Tetragonal Pt5NiAu4 from first principles

Pt5NiAu4 was derived from Pt5NiCu4 (P4/mmm) by replacing Cu by Au.

We optimised the atoms and lattice with plane-wave PBEsol in VASP, keeping the symmetry. We then ran TASK (VASP) and r2SCAN (VASP) on the result. For comparison we relaxed it with the machine-learned potential PET-OMat-S.

Computing times, on virtual CPUs of a shared Intel Xeon server
Method | k-points | One run
PBEsol (VASP) | 11×11×2 | not given
TASK (VASP) | 11×11×2 | not given
r2SCAN (VASP) | 11×11×2 | not given
PET-OMat-S | n/a | under 1 s on 1 CPU
PBEsol+DMFT (w2dynamics) | 12×12×2 | 15 min on 8 CPUs
One run is the wall time to compute the 10-atom cell from scratch, at fixed geometry with those k-points, plus any analysis of its bands, orbitals and charges, which differs between methods. DMFT's k-points and times are for primitive cells, which can have fewer atoms, and one run covers its bands and all the iterations of its loop.

Optical values are for the mean permittivity over polarisations, from direct transitions, broadened by 0.1 eV or more, and lack excitons, local fields and phonons. They have a k-mesh of their own (16×16×4), which can leave them a few per cent off. Free electrons have Gaussian fillings of 0.2 eV here, and an assumed damping of 0.1 eV. In tests on known metals, the reflectance of orange or red light was typically 5 points off, but up to 30 in coloured ones such as copper and gold. In tests on known crystals, the index and extinction at 193 nm were typically 0.1 off, and at times 0.6. TASK is a meta-GGA for band gaps, whose exchange depends strongly on the kinetic energy density, with LDA correlation. The density of states is a broadened average over interpolated bands, and can be 20% or more from the value at the Fermi level itself. The spins were started parallel, and another order may lie lower.

Property | Method and value
Formation energy (eV/atom) | PBEsol gives 0.042, PET-OMat-S gives 0.029
Spin moment per atom (μB) | PBEsol gives 0.15, TASK gives 0.19, r2SCAN gives 0.19
Volume per atom (Å³) | PBEsol gives 15.32, PET-OMat-S gives 16.02
Reflectance at 589 nm (%) | PBEsol gives 70.2, r2SCAN gives 68.8
Refractive index at 589 nm | PBEsol gives 2.00, r2SCAN gives 2.11
Extinction coefficient at 193 nm | PBEsol gives 1.47, r2SCAN gives 1.46
Bulk modulus (GPa) | PET-OMat-S gives 185
Density of states at E_F (states/eV per atom) | PBEsol gives 0.86, TASK gives 0.62, r2SCAN gives 0.65

It has no band gap in PBEsol, and the states at the Fermi level are mainly Pt d and Ni d. Dynamical mean-field theory (PBEsol+DMFT in w2dynamics; U = 8.5 eV and J = 0.93 eV on Ni d) describes the paramagnet at 600 K. Such results depend on U and J. The paramagnet is a Fermi liquid. It has a mass enhancement of 1.3 and no large unscreened d moment.

At 0 K, PET-OMat-S finds no imaginary vibration in a supercell of 40 atoms. In PBEsol it is unstable against its elements.

data_Pt5NiAu4
_symmetry_space_group_name_H-M 'P4/mmm'
_symmetry_Int_Tables_number 123
_cell_length_a 2.779
_cell_length_b 2.779
_cell_length_c 19.837
_cell_angle_alpha 90
_cell_angle_beta 90
_cell_angle_gamma 90
loop_
_atom_site_label
_atom_site_fract_x
_atom_site_fract_y
_atom_site_fract_z
Ni1 0 0 0
Au1 0 0 0.189
Au2 0 0 0.3964
Pt1 0.5 0.5 0.5
Pt2 0.5 0.5 0.0837
Pt3 0.5 0.5 0.2927